Crystal record: AlGa5Si6P6 (Cm)

This crystal was modelled from AlSiP (R3m) by replacing 83.3% of the Al by Ga in an ordered pattern.

We optimised the atoms and lattice with plane-wave HSE06 in our DFT code, keeping the symmetry. For comparison we relaxed it with r2SCAN (our DFT code) and the machine-learned potential PET-OMat-S.

Computing times, on virtual CPUs of a shared AMD EPYC server
Method | k-points | One run
HSE06 (our DFT code) | 4×4×2 | 1.9 min on 2 CPUs
r2SCAN (our DFT code) | 4×4×2 | 65 s on 1 CPU
r2SCAN+D4 (our DFT code) | 4×4×2 | 40 s on 1 CPU
DD-RSH-CAM (VASP) | 2×2×1 | not given
PET-OMat-S | n/a | under 1 s on 1 CPU
One run is the wall time to compute the 18-atom cell from scratch, at fixed geometry with those k-points, plus any analysis of its bands, orbitals and charges, which differs between methods. One run of DD-RSH-CAM (VASP) leaves out the run for its permittivity.

The formation energy's elemental references include orthorhombic P.

The crystal is monoclinic (Cm). Its primitive cell in POSCAR format:
AlGa5Si6P6
1.0
0.0001 6.6664 0.0005
5.7734 3.3333 0.0011
-1.9258 -1.1118 -9.5044
Ga Al Si P
5 1 6 6
Direct
0.0001 0.9993 0.998
0.3333 0.3326 0.998
0.6666 0.666 0.998
0.6666 0.1113 0.3333
0 0.4446 0.3333
0.3333 0.778 0.3337
0.9998 0.2198 0.6592
0.3333 0.5527 0.6594
0.6669 0.8863 0.6592
0.6667 0.5803 0.7411
0 0.9136 0.7411
0.3333 0.2467 0.7411
0 0.1402 0.4199
0.3333 0.4735 0.4201
0.6667 0.8068 0.4199
0.6667 0.0287 0.086
0 0.362 0.086
0.3333 0.6954 0.0864

At 0 K, PBEsol in our DFT code finds no imaginary vibration at the zone centre.

Band gap (eV): HSE06 gives 1.66, r2SCAN gives 1.26
Formation energy (eV/atom): HSE06 gives −0.339, r2SCAN gives −0.344, PET-OMat-S gives −0.282
Volume per atom (Å³): HSE06 gives 20.32, r2SCAN gives 20.26, PET-OMat-S gives 20.73
Bulk modulus (GPa): PET-OMat-S gives 81

In HSE06 the gap is indirect.